Computed properties of Hf2CoPd3Ge3 (Amm2)

This crystal was derived from Ti2CoPd3Ge3 (Amm2; itself made from TiPdGe by substitution) by replacing Ti by Hf.

Method
Structure relaxed by PBEsol in our DFT code. Relaxed separately: the hybrid HSE06 (our DFT code) and the machine-learned potential SevenNet-l3i5.

Computing times, on virtual CPUs of a shared AMD EPYC server
Method | k-points | One run
PBEsol (our DFT code) | 9×6×6 | 1.7 min on 1 CPU
r2SCAN (VASP) | 9×6×6 | not given
HSE06 (our DFT code) | 9×6×6 | 4.8 min on 8 CPUs
SevenNet-l3i5 | n/a | under 1 s on 1 CPU
PBEsol+DMFT (w2dynamics) | 8×6×6 | not given
One run is the wall time to compute the 9-atom cell from scratch, at fixed geometry with those k-points, plus any analysis of its bands, orbitals and charges, which differs between methods. DMFT's k-points and times are for primitive cells, which can have fewer atoms, and one run covers its bands and all the iterations of its loop.

A machine-learned potential finds that this structure, once disturbed, distorts and gains at least 23 meV per atom. The properties listed below are for a state with no moment on Co. HSE06 tends to make a metal's bands too wide and its moments too large, so a GGA is often nearer to measurement. The density of states is a broadened average over interpolated bands, and can be 20% or more from the value at the Fermi level itself.

Structure
The crystal is orthorhombic (Amm2). Its primitive cell in fractional coordinates:
a, b, c = 3.928, 6.29, 6.29 Å; α, β, γ = 115.48°, 90°, 90°
Hf 0 0.5764 0.9714
Hf 0 0.9714 0.5764
Co 0 0.4753 0.4753
Ge 0.5 0.6054 0.3267
Ge 0 0.1038 0.1038
Ge 0.5 0.3267 0.6054
Pd 0.5 0.7612 0.7612
Pd 0.5 0.2311 0.9487
Pd 0.5 0.9487 0.2311

Stability
At 0 K, SevenNet-l3i5 finds it unstable, with imaginary vibration in a supercell of 72 atoms (down to 36i cm⁻¹).

Properties
Method | Formation energy (eV/atom) | Volume per atom (Å³) | Bulk modulus (GPa) | Density of states at E_F (states/eV per atom)
PBEsol | −0.598 | 15.59 | n/a | 0.58
HSE06 | −0.577 | 15.82 | n/a | 0.44
SevenNet-l3i5 | −0.589 | 16.24 | 153 | n/a

It has no band gap in PBEsol. It has none in HSE06 either. Dynamical mean-field theory (PBEsol+DMFT in w2dynamics; U = 7.3 eV and J = 0.88 eV on Co d; U = 5.1 eV and J = 0.7 eV on Pd d) describes the paramagnet at 600 K. Such results depend on U and J. The paramagnet is a Fermi liquid. It has a mass enhancement of 1.1 and no large unscreened d moment.